Relaxed structures: Na3AgIn2

One point defect at a time was put into Na3AgIn2: In vacancy; In interstitial. The perfect cell has 24 atoms. Its lattice was held, and the atoms relaxed.

A neutral In vacancy in Na3AgIn2 (Fd-3m), 24-atom cell, relaxed in PBEsol (VASP):
{"group": "R3m", "cell": {"a": 9.574, "c": 23.452}, "sites": [["Ag", "3a", 0, 0, 0.8746], ["Ag", "9b", 0.1697, 0.3395, 0.7109], ["In", "3a", 0, 0, 0.0845], ["In", "9b", 0.1097, 0.2195, 0.9731], ["In", "9b", 0.2128, 0.1064, 0.7725], ["Na", "9b", 0.053, 0.5265, 0.9846], ["Na", "9b", 0.0607, 0.5303, 0.2334], ["Na", "9b", 0.1957, 0.3914, 0.8492], ["Na", "9b", 0.2001, 0.4001, 0.1008]]}

A neutral In interstitial in Na3AgIn2 (Fd-3m), 24-atom cell, relaxed in PBEsol (VASP):
{"group": "Imm2", "cell": {"a": 9.574, "b": 9.574, "c": 13.54}, "sites": [["Ag", "4c", 0.249, 0, 0.1404], ["Ag", "4d", 0, 0.2485, 0.8945], ["In", "2b", 0, 0.5, 0.4949], ["In", "4c", 0.1653, 0.5, 0.849], ["In", "4c", 0.175, 0, 0.9315], ["In", "4d", 0, 0.1676, 0.0989], ["In", "4d", 0, 0.3325, 0.6855], ["Na", "2a", 0, 0, 0.3113], ["Na", "2a", 0, 0, 0.7218], ["Na", "2b", 0, 0.5, 0.0489], ["Na", "2b", 0, 0.5, 0.2786], ["Na", "8e", 0.1957, 0.205, 0.5133], ["Na", "8e", 0.2189, 0.2792, 0.2648]]}
